Relaxed structures: ScInAl2N4

In ScInAl2N4, every Sc atom was replaced by Ga or Y. Each began in the structure of ScInAl2N4, and the atoms and the lattice relaxed within its symmetry.

GaInAl2N4 (P4/mmm), unstable to distortion according to a learned potential, relaxed in PBEsol (VASP):
{"group": "P4/mmm", "cell": {"a": 3.04, "c": 8.532}, "sites": [["Al", "2g", 0, 0, 0.2343], ["Ga", "1c", 0.5, 0.5, 0], ["In", "1d", 0.5, 0.5, 0.5], ["N", "1a", 0, 0, 0], ["N", "1b", 0, 0, 0.5], ["N", "2h", 0.5, 0.5, 0.235]]}

YInAl2N4 (P4/mmm), held on the lattice of ScInAl2N4, relaxed in PBEsol (VASP):
{"group": "P4/mmm", "cell": {"a": 3.082, "c": 8.711}, "sites": [["Al", "2g", 0, 0, 0.2562], ["In", "1d", 0.5, 0.5, 0.5], ["N", "1a", 0, 0, 0], ["N", "1b", 0, 0, 0.5], ["N", "2h", 0.5, 0.5, 0.2555], ["Y", "1c", 0.5, 0.5, 0]]}
